Crystal record: YMo2Co10 (Immm)

The starting structure is Materials Project mp-1216218.

Method
VASP relaxed the atoms and the lattice in PBE, with PBE PAW potentials (Co, Y_sv, Mo_pv), a 520 eV cutoff, Gaussian smearing of 0.1 eV and 6×6×6 k-points along the computed cell's own vectors. The spins are collinear and spin–orbit coupling is left out, so no moment has an orbital part. An atom's moment is the part within a sphere round it, so the atoms' moments needn't add up to the cell's. In a test, such moments on V to Ni lay typically 0.2 to 0.4 μB from measured ordered moments. In a test, a search of spin orders like the one below ended with antiparallel spins for three in four known antiferromagnets, and with parallel ones for seven in eight ferromagnets.

Computing times, on virtual CPUs of a shared server
Method | k-points | Work | Runs | Total CPU time
PBE (VASP) | 6×6×6 | 1 cell of 13 atoms, relaxed | 5 | 23 h
A total includes any relaxation, mostly from another method's geometry, and further runs for band edges, spin states, other properties or references, whose cells and meshes can differ.

The PBE formation energy is against the pure elements, each relaxed by the same method, and has no fitted corrections. In a test on known compounds, such values lay typically 0.05 eV per atom from measured enthalpies, and over 0.18 in one case of ten. It doesn't show whether the crystal is stable against other compounds.

Results
Net spin moment of the 13-atom cell: PBE gives 12.48 μB
Formation energy: PBE gives −0.034 eV/atom
Volume: PBE gives 12.74 Å³ per atom

In PBE the state given has parallel spins, and no gap or one of under 0.1 eV. Its spins started with sizes of 2.5 μB on Co. The crystal was first relaxed from a start with parallel spins, and two other patterns of signs were then tried at that geometry. The first state is the one given. The nearest other had antiparallel spins that cancel, and lay 74 meV per atom of Co above it. An order that wasn't tried may lie lower. The relaxation kept the symmetry of the atoms and their starting spins. Any distortions of under 0.02 Å were then averaged out.

Structure
The crystal is orthorhombic, Immm (No. 71), with a = 4.670 Å, b = 8.416 Å, c = 8.426 Å. These and the sites are of the conventional cell, and the computed one has 13 atoms.

Element | Site | Position | Spin moment in PBE (μB)
Co | 4h | 1/2, 0.2112, 0 | 1.43
Co | 4j | 1/2, 0, 0.2205 | 1.05
Co | 8k | 1/4, 1/4, 1/4 | 1.28
Co | 4g | 0, 0.3595, 0 | 1.63
Y | 2a | 0, 0, 0 | −0.24
Mo | 4i | 0, 0, 0.3588 | −0.21

Experiment
The measured saturation moment per atom is 0.6538 μB at 4 K (Zeng et al., 1994; on samples of about this composition whose sites are disordered; it includes the orbital moment), while PBE gives 0.96 μB.